Relaxed structures: FeB2O4

One point defect at a time was put into FeB2O4: O vacancy (3-fold site); O vacancy (4-fold site); B-on-Fe antisite. The perfect cell has 28 atoms. Its lattice was held, and the atoms relaxed.

FeB2O4 (C2/c), spin-polarized, not the ground state, relaxed in HSE06:
{"group": "C2/c", "cell": {"a": 9.515, "b": 5.627, "c": 4.435, "beta": 108.31}, "sites": [["B", "8f", 0.1884, 0.3917, 0.3784], ["Fe", "4e", 0, 0.1605, 0.75], ["O", "8f", 0.1405, 0.4157, 0.0374], ["O", "8f", 0.1473, 0.1527, 0.4789]]}

A neutral O vacancy (3-fold site) in FeB2O4 (C2/c), 28-atom cell, spin-polarized, not the ground state, relaxed in HSE06:
27
Lattice="0 -5.6274 0 4.7577 2.8137 -0.0142 -2.7614 0 8.4293" pbc="T T T"
O 3.352 -1.969 0.117
B 2.808 -0.628 0.51
Fe -0.319 -0.868 1.098
B 1.362 -3.296 1.444
O 0.788 -4.701 1.86
O 2.799 -0.451 1.944
O 2.671 1.991 2.137
O 0.621 -2.324 2.241
B 2.1 0.669 2.551
Fe -1.025 -4.687 3.153
B 0.589 -2.202 3.687
O 2.045 0.532 4.008
O 0.033 -0.836 4.093
O 1.944 -1.918 4.272
O -0.117 -3.249 4.411
B 1.406 -0.587 4.671
Fe -1.715 -0.959 5.347
B -0.136 -3.439 5.855
O 1.395 -0.495 6.13
O -0.652 0.809 6.23
O 1.242 1.924 6.411
O -0.849 -2.457 6.631
B 0.722 0.582 6.828
Fe 2.303 -1.921 7.336
B -0.839 -2.317 8.12
O 0.726 0.451 8.258
O -1.326 -0.902 8.378

A neutral O vacancy (3-fold site) in FeB2O4 (C2/c), 28-atom cell, spin-polarized, not the ground state, relaxed in PBEsol:
27
Lattice="0 -5.5099 0 4.8008 2.755 -0.0447 -2.8406 0 8.3473" pbc="T T T"
O 3.37 -1.945 0.086
B 2.859 -0.598 0.517
Fe -0.312 -0.674 1.07
B 1.351 -3.201 1.378
O 0.8 -4.588 1.848
O 2.835 -0.47 1.95
O 2.682 -3.53 2.1
O 0.589 -2.219 2.156
B 2.13 0.648 2.543
Fe -1.041 -4.763 3.109
B 0.537 -2.171 3.608
O 2.063 0.544 3.996
O 0.024 -0.82 4.058
O 1.926 -1.923 4.209
O -0.185 -3.23 4.303
B 1.417 -0.58 4.654
Fe 3.015 2.012 5.2
B -0.221 -3.358 5.76
O 1.385 -0.534 6.101
O -0.7 0.779 6.183
O 1.187 1.895 6.308
O -0.93 -2.355 6.511
B 0.708 0.549 6.767
Fe 2.289 -2.125 7.226
B -0.927 -2.272 8.003
O 0.704 0.481 8.2
O -1.385 -0.86 8.299

A neutral O vacancy (3-fold site) in FeB2O4 (C2/c), 28-atom cell, spin-polarized, not the ground state, relaxed in r2SCAN:
27
Lattice="0 -5.5292 0 4.8245 2.7646 -0.0511 -2.8659 0 8.3391" pbc="T T T"
O 3.38 -1.947 0.094
B 2.868 -0.602 0.509
Fe -0.319 -0.69 1.067
B 1.359 -3.214 1.375
O 0.807 -4.611 1.832
O 2.84 -0.465 1.94
O 2.687 -3.549 2.098
O 0.596 -2.239 2.156
B 2.133 0.651 2.529
Fe -1.054 -4.77 3.116
B 0.541 -2.176 3.605
O 0.026 -0.82 4.038
O 2.062 0.54 3.982
O 1.924 -1.924 4.207
O -0.183 -3.228 4.303
B 1.414 -0.581 4.64
Fe -1.801 -0.762 5.241
B -0.222 -3.371 5.757
O 1.376 -0.525 6.085
O -0.706 0.782 6.162
O 1.179 1.9 6.307
O -0.936 -2.376 6.507
B 0.699 0.555 6.75
Fe 2.293 -2.109 7.229
B -0.939 -2.278 7.998
O 0.689 0.476 8.183
O -1.397 -0.863 8.281

A neutral O vacancy (4-fold site) in FeB2O4 (C2/c), 28-atom cell, spin-polarized, not the ground state, relaxed in HSE06:
27
Lattice="0 -5.6274 0 4.7577 2.8137 -0.0142 -2.7614 0 8.4293" pbc="T T T"
O 3.287 -1.943 0.094
O 1.267 -3.265 0.167
B 2.799 -0.587 0.475
Fe 4.4 2.149 0.949
B 1.306 -3.229 1.542
O 2.751 -0.5 1.95
O 2.455 1.856 2.171
O 0.542 -2.35 2.253
B 2.341 0.561 2.704
Fe -0.928 -4.87 3.14
B 0.576 -2.213 3.708
O 2.085 0.487 4.045
O 0.055 -0.856 4.101
O -0.105 -3.3 4.35
O 1.943 -1.952 4.266
B 1.428 -0.636 4.729
Fe -1.72 -0.777 5.404
B -0.124 -3.44 5.797
O 1.402 -0.505 6.148
O -0.641 -4.784 6.207
O 1.234 1.925 6.384
O -0.791 -2.347 6.47
B 0.729 0.586 6.815
Fe -2.435 -4.873 7.47
B -0.813 -2.191 7.89
O -1.316 -0.853 8.327
O 0.709 0.484 8.254

A neutral O vacancy (4-fold site) in FeB2O4 (C2/c), 28-atom cell, spin-polarized, not the ground state, relaxed in PBEsol:
27
Lattice="0 -5.5099 0 4.8008 2.755 -0.0447 -2.8406 0 8.3473" pbc="T T T"
O 1.25 -3.229 0.091
O 3.327 -1.927 0.053
B 2.857 -0.577 0.491
Fe -0.351 -0.592 1.042
B 1.264 -3.201 1.477
O 2.817 -0.546 1.963
O 2.451 1.813 2.104
O 0.511 -2.279 2.174
B 2.343 0.526 2.682
Fe -0.994 -4.885 3.093
B 0.54 -2.182 3.636
O 2.088 0.498 4.027
O 0.037 -0.829 4.065
O 1.913 -1.936 4.204
O -0.154 -3.271 4.257
B 1.419 -0.619 4.695
Fe -1.768 -0.658 5.241
B -0.175 -3.346 5.708
O 1.393 -0.508 6.118
O -0.674 -4.671 6.182
O -0.862 -2.237 6.347
O 1.209 1.93 6.305
B 0.716 0.594 6.772
Fe -2.493 -4.822 7.341
B -0.889 -2.14 7.77
O 0.696 0.508 8.215
O -1.375 -0.81 8.285

A neutral O vacancy (4-fold site) in FeB2O4 (C2/c), 28-atom cell, spin-polarized, not the ground state, relaxed in r2SCAN:
27
Lattice="0 -5.5292 0 4.8245 2.7646 -0.0511 -2.8659 0 8.3391" pbc="T T T"
O 1.262 -3.234 0.092
O 3.334 -1.933 0.06
B 2.858 -0.581 0.48
Fe -0.343 -0.618 0.998
B 1.268 -3.22 1.476
O 2.797 -0.528 1.948
O 2.452 1.819 2.103
O 0.517 -2.297 2.172
B 2.366 0.542 2.675
Fe -1.032 -4.887 3.143
B 0.542 -2.186 3.633
O 0.046 -0.836 4.048
O 2.09 0.499 4.012
O 1.918 -1.933 4.199
O -0.149 -3.269 4.26
B 1.416 -0.618 4.677
Fe -1.777 -0.671 5.267
B -0.173 -3.361 5.705
O 1.386 -0.5 6.098
O -0.675 -4.687 6.165
O -0.861 -2.261 6.346
O 1.2 1.931 6.303
B 0.706 0.595 6.753
Fe -2.519 -4.823 7.332
B -0.896 -2.152 7.762
O 0.678 0.497 8.194
O -1.387 -0.822 8.25

A neutral B-on-Fe antisite in FeB2O4 (C2/c), 28-atom cell, spin-polarized, not the ground state, relaxed in HSE06:
{"group": "C2", "cell": {"a": 9.515, "b": 5.627, "c": 8.87, "beta": 108.31}, "sites": [["B", "2b", 0, 0.2833, 0.5], ["B", "4c", 0.1803, 0.3821, 0.8178], ["B", "4c", 0.1883, 0.6109, 0.5576], ["B", "4c", 0.1884, 0.6041, 0.063], ["B", "4c", 0.1951, 0.3837, 0.3107], ["Fe", "2a", 0, 0.1436, 0], ["Fe", "4c", 0.0082, 0.861, 0.2727], ["O", "4c", 0.1156, 0.4058, 0.623], ["O", "4c", 0.1358, 0.583, 0.8901], ["O", "4c", 0.1422, 0.1484, 0.8653], ["O", "4c", 0.1449, 0.4091, 0.1408], ["O", "4c", 0.1458, 0.8324, 0.6134], ["O", "4c", 0.1467, 0.581, 0.3895], ["O", "4c", 0.1525, 0.143, 0.3589], ["O", "4c", 0.1577, 0.8422, 0.1225]]}

A neutral B-on-Fe antisite in FeB2O4 (C2/c), 28-atom cell, spin-polarized, not the ground state, relaxed in PBEsol:
{"group": "C2", "cell": {"a": 9.602, "b": 5.51, "c": 8.817, "beta": 109.33}, "sites": [["B", "2a", 0, 0.2778, 0], ["B", "4c", 0.1776, 0.3804, 0.3133], ["B", "4c", 0.1859, 0.598, 0.5608], ["B", "4c", 0.1872, 0.6211, 0.0518], ["B", "4c", 0.1908, 0.3876, 0.8076], ["Fe", "2b", 0, 0.1043, 0.5], ["Fe", "4c", 0.0026, 0.8734, 0.7523], ["O", "4c", 0.1156, 0.3996, 0.1215], ["O", "4c", 0.1329, 0.5851, 0.386], ["O", "4c", 0.1388, 0.4003, 0.6358], ["O", "4c", 0.1404, 0.5914, 0.8828], ["O", "4c", 0.1451, 0.1414, 0.3658], ["O", "4c", 0.1479, 0.8398, 0.1166], ["O", "4c", 0.1503, 0.1482, 0.8677], ["O", "4c", 0.1592, 0.8426, 0.6242]]}

A neutral B-on-Fe antisite in FeB2O4 (C2/c), 28-atom cell, spin-polarized, not the ground state, relaxed in r2SCAN:
{"group": "C2", "cell": {"a": 9.649, "b": 5.529, "c": 8.818, "beta": 109.57}, "sites": [["B", "2a", 0, 0.2752, 0], ["B", "4c", 0.1786, 0.3816, 0.3139], ["B", "4c", 0.1861, 0.6024, 0.5603], ["B", "4c", 0.1867, 0.6149, 0.0549], ["B", "4c", 0.1927, 0.3855, 0.8077], ["Fe", "2b", 0, 0.1194, 0.5], ["Fe", "4c", 0.0048, 0.8698, 0.765], ["O", "4c", 0.1156, 0.4028, 0.1217], ["O", "4c", 0.1336, 0.5864, 0.3855], ["O", "4c", 0.1408, 0.4048, 0.6358], ["O", "4c", 0.1427, 0.5859, 0.885], ["O", "4c", 0.1441, 0.1448, 0.3649], ["O", "4c", 0.1474, 0.8376, 0.115], ["O", "4c", 0.1533, 0.1424, 0.8612], ["O", "4c", 0.1587, 0.8439, 0.6223]]}
